Relaxed structures: Si

Films of Si with (0001) faces were cut to different thicknesses. Hydrogen caps every broken bond. The in-plane lattice was held at the bulk's, and all atoms relaxed.

The (0001) surface of Si (P63/mmc), 19.1 Å film, hydrogen-capped, relaxed in PBE (GPAW):
14
Lattice="3.8552 0 0 -1.9276 3.3387 0 0 0 32.6476" pbc="T T F"
H 1.928 1.113 6.485
Si 1.928 1.113 7.992
Si 0 2.226 8.763
Si 0 2.226 11.145
Si 1.928 1.113 11.948
Si 1.928 1.113 14.33
Si 0 2.226 15.132
Si 0 2.226 17.515
Si 1.928 1.113 18.317
Si 1.928 1.113 20.7
Si 0 2.226 21.503
Si 0 2.226 23.885
Si 1.928 1.113 24.655
H 1.928 1.113 26.162
